Crystal record: In3Al3GaSbAs6 (Cm)

In3Al3GaSbAs6 was modelled from In3Ga4PAs6 (Cm; itself made from GaAs by substitution) by replacing P by Sb, then replacing 75% of the Ga by Al in an ordered pattern.

We optimised the atoms and lattice with plane-wave r2SCAN in our DFT code, keeping the symmetry. We then ran G0W0@r2SCAN (VASP) on the result.

Computing times, on virtual CPUs of a shared AMD EPYC server
Method | k-points | One run
r2SCAN (our DFT code) | 6×6×3 | 3.6 min on 1 CPU
r2SCAN (our DFT code, second run) | 6×6×3 | 65 s on 2 CPUs
HSE06 (our DFT code) | 4×4×2 | 2.2 min on 2 CPUs
G0W0@r2SCAN (VASP) | 3×3×2 | not given
evGW@r2SCAN (VASP) | 3×3×1 | not given
One run is the wall time to compute the 14-atom cell from scratch, at fixed geometry with those k-points, plus any analysis of its bands, orbitals and charges, which differs between methods. Semilocal runs correct the energies, forces and stresses of HSE06 (our DFT code) for a coarse k-mesh, and a single run's time leaves them out.

The G0W0@r2SCAN gap is rough, as its basis and k-mesh aren't fully converged. Spin-orbit coupling is left out of the properties listed below, though the crystal holds Sb.

data_In3Al3GaSbAs6
_symmetry_space_group_name_H-M 'Cm'
_symmetry_Int_Tables_number 8
_cell_length_a 18.272
_cell_length_b 4.184
_cell_length_c 10.219
_cell_angle_alpha 90
_cell_angle_beta 111.9
_cell_angle_gamma 90
loop_
_atom_site_label
_atom_site_fract_x
_atom_site_fract_y
_atom_site_fract_z
Sb1 0.8498 0 0.308
Al1 0.0039 0 0.9921
Ga1 0.7008 0 0.1392
Al2 0.1438 0 0.4315
Al3 0.5727 0 0.7128
As1 0.7046 0 0.9015
As2 0.437 0 0.0175
As3 0.1368 0 0.1821
As4 0.5816 0 0.4752
As5 0.2788 0 0.6083
As6 0.0094 0 0.7535
In1 0.4391 0 0.2758
In2 0.859 0 0.5847
In3 0.2828 0 0.8676

Method | Band gap (eV) | Formation energy (eV/atom) | Volume per atom (Å³)
r2SCAN | 0.60 | −0.444 | 25.89
G0W0@r2SCAN | 1.14 | n/a | n/a

In r2SCAN the valence edge is mainly Sb p and As p. evGW@r2SCAN tends to overestimate gaps. The self-consistent evGW@r2SCAN in the program VASP gives a band gap of 1.17 eV. PBEsol in our DFT code disagrees on the band gap, giving 0.14 eV. The machine-learned potential SevenNet-l3i5 disagrees on the formation energy, giving −0.321 eV/atom.

At 0 K, r2SCAN finds no imaginary vibration at the zone centre. Its r2SCAN energy of mixing from In3Ga4SbAs6 and In3Al4SbAs6 in the Cm structure is −3 meV/atom.